Fe6Co5Pd (Pmmm)

This crystal was built from Fe6Co5Ni (Pmmm; itself made from CoFe by substitution) by replacing Ni by Pd.

Method
PBEsol: plane-wave DFT (VASP), gave the structure
SevenNet-l3i5: machine-learned potential, relaxed for itself

Computing times, on virtual CPUs of a shared Intel Xeon server
Method | k-points | One run
PBEsol (VASP) | 11×6×4 | 3.7 min on 8 CPUs
SevenNet-l3i5 | n/a | under 1 s on 1 CPU
One run is the wall time to compute the 12-atom cell from scratch, at fixed geometry with those k-points, plus any analysis of its bands, orbitals and charges, which differs between methods.

The density of states is a broadened average over interpolated bands, and can be 20% or more from the value at the Fermi level itself. The spins were started parallel, and another order may lie lower.

Structure
The crystal is orthorhombic (Pmmm). Its primitive cell in extended XYZ format, in Å:
12
Lattice="2.7991 0 0 0 5.6816 0 0 0 8.5876" pbc="T T T"
Fe 0 1.506 1.526
Fe 0 1.392 4.294
Fe 0 1.506 7.062
Fe 0 4.176 1.526
Fe 0 4.289 4.294
Fe 0 4.176 7.062
Co 1.4 2.841 2.937
Co 1.4 2.841 5.65
Co 1.4 2.841 0
Co 1.4 0 2.866
Co 1.4 0 5.722
Pd 1.4 0 0

Stability
At 0 K, SevenNet-l3i5 finds no imaginary vibration in a supercell of 24 atoms.

Properties
Property | PBEsol | SevenNet-l3i5
Formation energy (eV/atom) | 0.015 | −0.077
Spin moment per atom (μB) | 2.14 | n/a
Volume per atom (Å³) | 11.38 | 11.78
Bulk modulus (GPa) | n/a | 204
Density of states within 0.4 eV of E_F (states/eV per atom) | 1.00 | n/a

It has no band gap in PBEsol, and the states at the Fermi level are mainly Fe d and Co d.